Relaxed structures: C4H12Br6O4Ta2

Hydrostatic pressure was applied to C4H12Br6O4Ta2. The atoms and the lattice relaxed at each pressure.

C4H12Br6O4Ta2 (P-1), relaxed in r2SCAN+D3(BJ):
{"group": "P-1", "cell": {"a": 6.456, "b": 7.257, "c": 9.3, "alpha": 76.11, "beta": 81.08, "gamma": 77.82}, "sites": [["Br", "2i", 0.2544, 0.2512, 0.2182], ["Br", "2i", 0.2567, 0.009, 0.6535], ["Br", "2i", 0.277, 0.3868, 0.8256], ["C", "2i", 0.1997, 0.796, 0.029], ["C", "2i", 0.228, 0.6393, 0.4183], ["H", "2i", 0.0809, 0.8213, 0.122], ["H", "2i", 0.0862, 0.6263, 0.3739], ["H", "2i", 0.1237, 0.8246, 0.9277], ["H", "2i", 0.1867, 0.6618, 0.5317], ["H", "2i", 0.2865, 0.6479, 0.0513], ["H", "2i", 0.3496, 0.5098, 0.4156], ["O", "2i", 0.3104, 0.7992, 0.3294], ["O", "2i", 0.3498, 0.9256, 0.0098], ["Ta", "2i", 0.4864, 0.9364, 0.1929]]}

C4H12Br6O4Ta2 (P-1), relaxed in rVV10:
{"group": "P-1", "cell": {"a": 6.435, "b": 7.249, "c": 9.29, "alpha": 76.39, "beta": 82.04, "gamma": 78.15}, "sites": [["Br", "2i", 0.2499, 0.0077, 0.6483], ["Br", "2i", 0.2529, 0.2566, 0.218], ["Br", "2i", 0.2757, 0.3919, 0.8231], ["C", "2i", 0.1961, 0.7929, 0.0253], ["C", "2i", 0.2279, 0.6365, 0.4224], ["H", "2i", 0.0795, 0.6271, 0.3808], ["H", "2i", 0.0802, 0.8133, 0.1207], ["H", "2i", 0.1151, 0.8255, 0.9239], ["H", "2i", 0.1963, 0.6562, 0.5375], ["H", "2i", 0.2854, 0.6444, 0.0434], ["H", "2i", 0.3476, 0.5058, 0.4151], ["O", "2i", 0.3095, 0.7986, 0.3326], ["O", "2i", 0.3471, 0.925, 0.0083], ["Ta", "2i", 0.4872, 0.9369, 0.1951]]}

C4H12Br6O4Ta2 (P-1), relaxed in r2SCAN+D3(BJ)-ATM+SOC:
{"group": "P-1", "cell": {"a": 6.481, "b": 7.281, "c": 9.33, "alpha": 76.01, "beta": 80.98, "gamma": 77.91}, "sites": [["Br", "2i", 0.2552, 0.2497, 0.2179], ["Br", "2i", 0.2578, 0.0093, 0.6545], ["Br", "2i", 0.2775, 0.3855, 0.826], ["C", "2i", 0.2006, 0.7963, 0.0295], ["C", "2i", 0.228, 0.64, 0.4176], ["H", "2i", 0.0812, 0.8227, 0.1215], ["H", "2i", 0.0869, 0.6269, 0.3733], ["H", "2i", 0.1262, 0.8238, 0.9281], ["H", "2i", 0.1865, 0.6627, 0.5306], ["H", "2i", 0.2862, 0.6485, 0.053], ["H", "2i", 0.3488, 0.5108, 0.4153], ["O", "2i", 0.3109, 0.7992, 0.3286], ["O", "2i", 0.3507, 0.9253, 0.01], ["Ta", "2i", 0.4865, 0.9363, 0.1924]]}

C4H12Br6O4Ta2 (P-1), relaxed in HSE06+D3(BJ):
{"group": "P-1", "cell": {"a": 6.435, "b": 7.192, "c": 9.267, "alpha": 76.15, "beta": 81.54, "gamma": 78.16}, "sites": [["Br", "2i", 0.255, 0.0089, 0.6535], ["Br", "2i", 0.2558, 0.2502, 0.2188], ["Br", "2i", 0.2752, 0.3876, 0.826], ["C", "2i", 0.201, 0.7944, 0.0269], ["C", "2i", 0.2283, 0.6387, 0.4203], ["H", "2i", 0.0819, 0.8179, 0.1198], ["H", "2i", 0.0826, 0.6284, 0.378], ["H", "2i", 0.124, 0.8241, 0.9252], ["H", "2i", 0.1924, 0.6622, 0.5338], ["H", "2i", 0.2866, 0.6449, 0.0484], ["H", "2i", 0.3453, 0.5057, 0.4177], ["O", "2i", 0.3137, 0.7958, 0.3294], ["O", "2i", 0.3505, 0.9238, 0.0093], ["Ta", "2i", 0.4872, 0.9349, 0.1929]]}

C4H12Br6O4Ta2 (P-1), at 0.5 GPa, relaxed in r2SCAN+D3(BJ):
{"group": "P-1", "cell": {"a": 6.363, "b": 7.149, "c": 9.187, "alpha": 76.1, "beta": 81.18, "gamma": 78.2}, "sites": [["Br", "2i", 0.2522, 0.0094, 0.6507], ["Br", "2i", 0.2534, 0.2542, 0.2198], ["Br", "2i", 0.2798, 0.3933, 0.8238], ["C", "2i", 0.193, 0.7947, 0.0297], ["C", "2i", 0.2185, 0.6362, 0.4232], ["H", "2i", 0.0731, 0.8214, 0.1235], ["H", "2i", 0.0803, 0.6192, 0.3734], ["H", "2i", 0.1161, 0.8227, 0.9273], ["H", "2i", 0.1673, 0.6638, 0.5359], ["H", "2i", 0.2796, 0.6446, 0.0532], ["H", "2i", 0.3424, 0.5049, 0.4271], ["O", "2i", 0.306, 0.7968, 0.3333], ["O", "2i", 0.3466, 0.9257, 0.0095], ["Ta", "2i", 0.4859, 0.9351, 0.195]]}

C4H12Br6O4Ta2 (P-1), at 0.5 GPa, relaxed in rVV10:
{"group": "P-1", "cell": {"a": 6.353, "b": 7.166, "c": 9.199, "alpha": 76.41, "beta": 82.02, "gamma": 78.4}, "sites": [["Br", "2i", 0.2459, 0.0081, 0.6463], ["Br", "2i", 0.2524, 0.2596, 0.2194], ["Br", "2i", 0.2788, 0.3969, 0.8219], ["C", "2i", 0.1905, 0.7921, 0.0258], ["C", "2i", 0.2206, 0.634, 0.4258], ["H", "2i", 0.0744, 0.8121, 0.1228], ["H", "2i", 0.0763, 0.6199, 0.3788], ["H", "2i", 0.1076, 0.8254, 0.924], ["H", "2i", 0.1786, 0.6577, 0.5406], ["H", "2i", 0.2806, 0.6423, 0.0434], ["H", "2i", 0.3445, 0.5026, 0.4243], ["O", "2i", 0.3053, 0.7973, 0.3359], ["O", "2i", 0.3439, 0.9257, 0.0082], ["Ta", "2i", 0.4867, 0.9362, 0.1968]]}

C4H12Br6O4Ta2 (P-1), at 0.5 GPa, relaxed in r2SCAN+D3(BJ)-ATM+SOC:
{"group": "P-1", "cell": {"a": 6.381, "b": 7.171, "c": 9.211, "alpha": 76.06, "beta": 81.2, "gamma": 78.26}, "sites": [["Br", "2i", 0.253, 0.0096, 0.6513], ["Br", "2i", 0.2545, 0.2533, 0.2193], ["Br", "2i", 0.2802, 0.392, 0.8238], ["C", "2i", 0.1937, 0.7953, 0.0296], ["C", "2i", 0.2189, 0.6371, 0.4221], ["H", "2i", 0.074, 0.8219, 0.123], ["H", "2i", 0.0811, 0.6202, 0.3726], ["H", "2i", 0.117, 0.8234, 0.9273], ["H", "2i", 0.168, 0.6646, 0.5346], ["H", "2i", 0.2797, 0.6456, 0.0531], ["H", "2i", 0.3424, 0.5063, 0.4261], ["O", "2i", 0.3063, 0.7973, 0.3324], ["O", "2i", 0.3471, 0.9258, 0.0096], ["Ta", "2i", 0.486, 0.9352, 0.1946]]}

C4H12Br6O4Ta2 (P-1), at 0.5 GPa, relaxed in HSE06+D3(BJ):
{"group": "P-1", "cell": {"a": 6.346, "b": 7.095, "c": 9.166, "alpha": 76.09, "beta": 81.62, "gamma": 78.46}, "sites": [["Br", "2i", 0.2526, 0.0098, 0.6501], ["Br", "2i", 0.2544, 0.2536, 0.2195], ["Br", "2i", 0.2784, 0.3937, 0.824], ["C", "2i", 0.1946, 0.7937, 0.0267], ["C", "2i", 0.2188, 0.6356, 0.4241], ["H", "2i", 0.0747, 0.8175, 0.1207], ["H", "2i", 0.077, 0.6207, 0.3764], ["H", "2i", 0.1162, 0.824, 0.924], ["H", "2i", 0.1726, 0.664, 0.537], ["H", "2i", 0.2803, 0.6423, 0.0485], ["H", "2i", 0.3393, 0.5014, 0.428], ["O", "2i", 0.3083, 0.7936, 0.3326], ["O", "2i", 0.3472, 0.9243, 0.0088], ["Ta", "2i", 0.4858, 0.9337, 0.1948]]}

C4H12Br6O4Ta2 (P-1), at 1 GPa, relaxed in r2SCAN+D3(BJ):
{"group": "P-1", "cell": {"a": 6.288, "b": 7.089, "c": 9.095, "alpha": 76.22, "beta": 81.48, "gamma": 78.42}, "sites": [["Br", "2i", 0.2476, 0.0097, 0.6479], ["Br", "2i", 0.254, 0.2567, 0.2208], ["Br", "2i", 0.2815, 0.3968, 0.8227], ["C", "2i", 0.1885, 0.7943, 0.0294], ["C", "2i", 0.2155, 0.6339, 0.4255], ["H", "2i", 0.0695, 0.8191, 0.1253], ["H", "2i", 0.0781, 0.6152, 0.3732], ["H", "2i", 0.1079, 0.824, 0.9267], ["H", "2i", 0.1607, 0.6621, 0.5388], ["H", "2i", 0.2764, 0.6432, 0.051], ["H", "2i", 0.3417, 0.5025, 0.4311], ["O", "2i", 0.3039, 0.7962, 0.3361], ["O", "2i", 0.3437, 0.9266, 0.0092], ["Ta", "2i", 0.4862, 0.9349, 0.1966]]}

C4H12Br6O4Ta2 (P-1), at 1 GPa, relaxed in rVV10:
{"group": "P-1", "cell": {"a": 6.286, "b": 7.105, "c": 9.131, "alpha": 76.47, "beta": 82.07, "gamma": 78.56}, "sites": [["Br", "2i", 0.2434, 0.0075, 0.6447], ["Br", "2i", 0.2518, 0.2627, 0.2195], ["Br", "2i", 0.2815, 0.4005, 0.8205], ["C", "2i", 0.1861, 0.7919, 0.026], ["C", "2i", 0.2152, 0.6328, 0.4278], ["H", "2i", 0.07, 0.8113, 0.1243], ["H", "2i", 0.0737, 0.6153, 0.3771], ["H", "2i", 0.101, 0.8258, 0.9239], ["H", "2i", 0.1658, 0.6591, 0.5423], ["H", "2i", 0.277, 0.6411, 0.0428], ["H", "2i", 0.3422, 0.5013, 0.4303], ["O", "2i", 0.3016, 0.7975, 0.3382], ["O", "2i", 0.3412, 0.9266, 0.008], ["Ta", "2i", 0.4861, 0.9363, 0.198]]}

C4H12Br6O4Ta2 (P-1), at 1 GPa, relaxed in r2SCAN+D3(BJ)-ATM+SOC:
{"group": "P-1", "cell": {"a": 6.305, "b": 7.102, "c": 9.117, "alpha": 76.15, "beta": 81.51, "gamma": 78.48}, "sites": [["Br", "2i", 0.2488, 0.01, 0.6482], ["Br", "2i", 0.2543, 0.2557, 0.2203], ["Br", "2i", 0.2817, 0.3962, 0.8226], ["C", "2i", 0.1889, 0.7948, 0.0292], ["C", "2i", 0.2153, 0.6344, 0.4245], ["H", "2i", 0.0696, 0.8207, 0.1242], ["H", "2i", 0.0785, 0.6155, 0.372], ["H", "2i", 0.1095, 0.8241, 0.9263], ["H", "2i", 0.16, 0.6631, 0.5372], ["H", "2i", 0.2758, 0.6438, 0.0518], ["H", "2i", 0.3408, 0.503, 0.4309], ["O", "2i", 0.3041, 0.7961, 0.335], ["O", "2i", 0.3443, 0.9265, 0.0091], ["Ta", "2i", 0.4862, 0.9347, 0.1962]]}

C4H12Br6O4Ta2 (P-1), at 1 GPa, relaxed in HSE06+D3(BJ):
{"group": "P-1", "cell": {"a": 6.274, "b": 7.034, "c": 9.071, "alpha": 76.19, "beta": 81.74, "gamma": 78.59}, "sites": [["Br", "2i", 0.2485, 0.0101, 0.6475], ["Br", "2i", 0.2543, 0.256, 0.2211], ["Br", "2i", 0.2797, 0.3975, 0.8232], ["C", "2i", 0.1899, 0.7934, 0.0271], ["C", "2i", 0.2154, 0.6331, 0.4268], ["H", "2i", 0.0706, 0.8164, 0.1231], ["H", "2i", 0.0743, 0.6165, 0.3766], ["H", "2i", 0.1085, 0.8247, 0.9241], ["H", "2i", 0.1652, 0.6623, 0.5403], ["H", "2i", 0.2767, 0.6409, 0.0477], ["H", "2i", 0.3381, 0.4985, 0.4324], ["O", "2i", 0.306, 0.7928, 0.3356], ["O", "2i", 0.3445, 0.9251, 0.0086], ["Ta", "2i", 0.4861, 0.9334, 0.1965]]}

C4H12Br6O4Ta2 (P-1), at 1.5 GPa, relaxed in r2SCAN+D3(BJ):
{"group": "P-1", "cell": {"a": 6.231, "b": 7.025, "c": 9.03, "alpha": 76.26, "beta": 81.74, "gamma": 78.6}, "sites": [["Br", "2i", 0.2456, 0.0093, 0.6455], ["Br", "2i", 0.253, 0.2589, 0.2207], ["Br", "2i", 0.2829, 0.4007, 0.8214], ["C", "2i", 0.184, 0.7943, 0.0292], ["C", "2i", 0.211, 0.632, 0.4269], ["H", "2i", 0.0641, 0.821, 0.1249], ["H", "2i", 0.0746, 0.612, 0.372], ["H", "2i", 0.1032, 0.8232, 0.9255], ["H", "2i", 0.1522, 0.662, 0.54], ["H", "2i", 0.2716, 0.6419, 0.0524], ["H", "2i", 0.3381, 0.4994, 0.4354], ["O", "2i", 0.3017, 0.795, 0.3376], ["O", "2i", 0.3416, 0.927, 0.0086], ["Ta", "2i", 0.4861, 0.9344, 0.1976]]}

C4H12Br6O4Ta2 (P-1), at 1.5 GPa, relaxed in rVV10:
{"group": "P-1", "cell": {"a": 6.238, "b": 7.045, "c": 9.073, "alpha": 76.42, "beta": 82.18, "gamma": 78.7}, "sites": [["Br", "2i", 0.2407, 0.0073, 0.6431], ["Br", "2i", 0.2513, 0.2639, 0.2203], ["Br", "2i", 0.2822, 0.4043, 0.8201], ["C", "2i", 0.1819, 0.792, 0.0267], ["C", "2i", 0.2109, 0.6305, 0.4296], ["H", "2i", 0.066, 0.8122, 0.1258], ["H", "2i", 0.0705, 0.6127, 0.3761], ["H", "2i", 0.0953, 0.8264, 0.9242], ["H", "2i", 0.1571, 0.6586, 0.5438], ["H", "2i", 0.2724, 0.6398, 0.0438], ["H", "2i", 0.3381, 0.4972, 0.435], ["O", "2i", 0.3009, 0.7953, 0.3402], ["O", "2i", 0.3395, 0.927, 0.0078], ["Ta", "2i", 0.4868, 0.9353, 0.199]]}

C4H12Br6O4Ta2 (P-1), at 1.5 GPa, relaxed in r2SCAN+D3(BJ)-ATM+SOC:
{"group": "P-1", "cell": {"a": 6.245, "b": 7.041, "c": 9.047, "alpha": 76.22, "beta": 81.72, "gamma": 78.63}, "sites": [["Br", "2i", 0.2464, 0.0095, 0.6459], ["Br", "2i", 0.2534, 0.258, 0.2205], ["Br", "2i", 0.2831, 0.3998, 0.8214], ["C", "2i", 0.1847, 0.7946, 0.029], ["C", "2i", 0.2109, 0.6327, 0.4262], ["H", "2i", 0.0649, 0.8214, 0.1244], ["H", "2i", 0.0752, 0.6126, 0.3713], ["H", "2i", 0.1044, 0.8235, 0.9254], ["H", "2i", 0.1518, 0.6628, 0.5389], ["H", "2i", 0.2718, 0.6425, 0.0524], ["H", "2i", 0.3377, 0.5004, 0.435], ["O", "2i", 0.3018, 0.7953, 0.3369], ["O", "2i", 0.3422, 0.9269, 0.0086], ["Ta", "2i", 0.4861, 0.9343, 0.1974]]}

C4H12Br6O4Ta2 (P-1), at 1.5 GPa, relaxed in HSE06+D3(BJ):
{"group": "P-1", "cell": {"a": 6.214, "b": 6.975, "c": 9.006, "alpha": 76.26, "beta": 81.94, "gamma": 78.71}, "sites": [["Br", "2i", 0.2463, 0.0092, 0.6455], ["Br", "2i", 0.2528, 0.2583, 0.2211], ["Br", "2i", 0.2808, 0.4011, 0.822], ["C", "2i", 0.186, 0.7931, 0.0271], ["C", "2i", 0.211, 0.6315, 0.4279], ["H", "2i", 0.0656, 0.8178, 0.1232], ["H", "2i", 0.0718, 0.6132, 0.3744], ["H", "2i", 0.1042, 0.8235, 0.9233], ["H", "2i", 0.1551, 0.6626, 0.5411], ["H", "2i", 0.2729, 0.6394, 0.0493], ["H", "2i", 0.3352, 0.4961, 0.4368], ["O", "2i", 0.304, 0.7921, 0.3374], ["O", "2i", 0.3424, 0.9256, 0.0081], ["Ta", "2i", 0.486, 0.9331, 0.1976]]}
